Relaxed structures: PbTiO3

Biaxial strain was applied to PbTiO3 in the (001) plane. Positive strain is tensile. The atoms and the rest of the lattice relaxed, so that the only stress is the imposed one.

PbTiO3 (P4mm), +0.5% biaxial strain in the (001) plane, relaxed in PBEsol (GPAW):
{"group": "P4mm", "cell": {"a": 3.894, "c": 4.151}, "sites": [["O", "1b", 0.5, 0.5, 0.0044], ["O", "2c", 0, 0.5, 0.4962], ["Pb", "1a", 0, 0, 0.1173], ["Ti", "1b", 0.5, 0.5, 0.5762]]}

PbTiO3 (P4mm), +1% biaxial strain in the (001) plane, relaxed in PBEsol (GPAW):
{"group": "P4mm", "cell": {"a": 3.914, "c": 4.105}, "sites": [["O", "1b", 0.5, 0.5, 0.007], ["O", "2c", 0, 0.5, 0.4976], ["Pb", "1a", 0, 0, 0.1149], ["Ti", "1b", 0.5, 0.5, 0.5732]]}

PbTiO3 (P4mm), +1.5% biaxial strain in the (001) plane, relaxed in PBEsol (GPAW):
{"group": "P4mm", "cell": {"a": 3.933, "c": 4.066}, "sites": [["O", "1b", 0.5, 0.5, 0.0092], ["O", "2c", 0, 0.5, 0.4988], ["Pb", "1a", 0, 0, 0.113], ["Ti", "1b", 0.5, 0.5, 0.5703]]}

PbTiO3 (P4mm), +1.5% biaxial strain in the (001) plane, other dimensions held, relaxed in PBEsol (GPAW):
{"group": "P4mm", "cell": {"a": 3.933, "c": 4.206}, "sites": [["O", "1b", 0.5, 0.5, 0.997], ["O", "2c", 0, 0.5, 0.4936], ["Pb", "1a", 0, 0, 0.1283], ["Ti", "1b", 0.5, 0.5, 0.5778]]}
